Mg4Ga2N (I41/amd)

The starting structure is a calculated one, made by putting other elements into a structure from the Materials Project or the Crystallography Open Database and relaxing it with the learned potential PET-OMat.

r2SCAN: meta-GGA DFT (VASP), gave the structure
PBEsol: plane-wave DFT (Quantum ESPRESSO), relaxed for itself
PET-MAD-S 1.6: machine-learned potential, relaxed for itself

Computing times, on virtual CPUs of a shared AMD EPYC server
Method | k-points | One run
r2SCAN (VASP) | 7×7×7 | not given
PBEsol (Quantum ESPRESSO) | 7×7×7 | 3 min on 16 CPUs
mBEEF (VASP) | 7×7×7 | not given
PET-MAD-S 1.6 | n/a | under 1 s on 1 CPU
One run is the wall time to compute the 14-atom cell from scratch, at fixed geometry with those k-points, plus any analysis of its bands, orbitals and charges, which differs between methods.

The density of states is a broadened average over interpolated bands, and can be 20% or more from the value at the Fermi level itself.

Formation energy (eV/atom): r2SCAN gives −0.456, PBEsol gives −0.406, PET-MAD-S 1.6 gives −0.442
Volume per atom (Å³): r2SCAN gives 16.05, PBEsol gives 16.09, PET-MAD-S 1.6 gives 16.06
Bulk modulus (GPa): PET-MAD-S 1.6 gives 69
Density of states within 0.4 eV of E_F (states/eV per atom): r2SCAN gives 0.14, PBEsol gives 0.16

It has no band gap in r2SCAN.

At 0 K, PET-MAD-S 1.6 finds it unstable, with imaginary vibration in a supercell of 56 atoms (down to 97i cm⁻¹).

The crystal is tetragonal, I41/amd (No. 141, origin choice 1), with a = 4.219 Å, c = 25.238 Å. Its sites are N 4b (0, 0, 1/2); Mg 8e (0, 0, 0.2530), 8e (0, 0, 0.4167); Ga 8e (0, 0, 0.0909).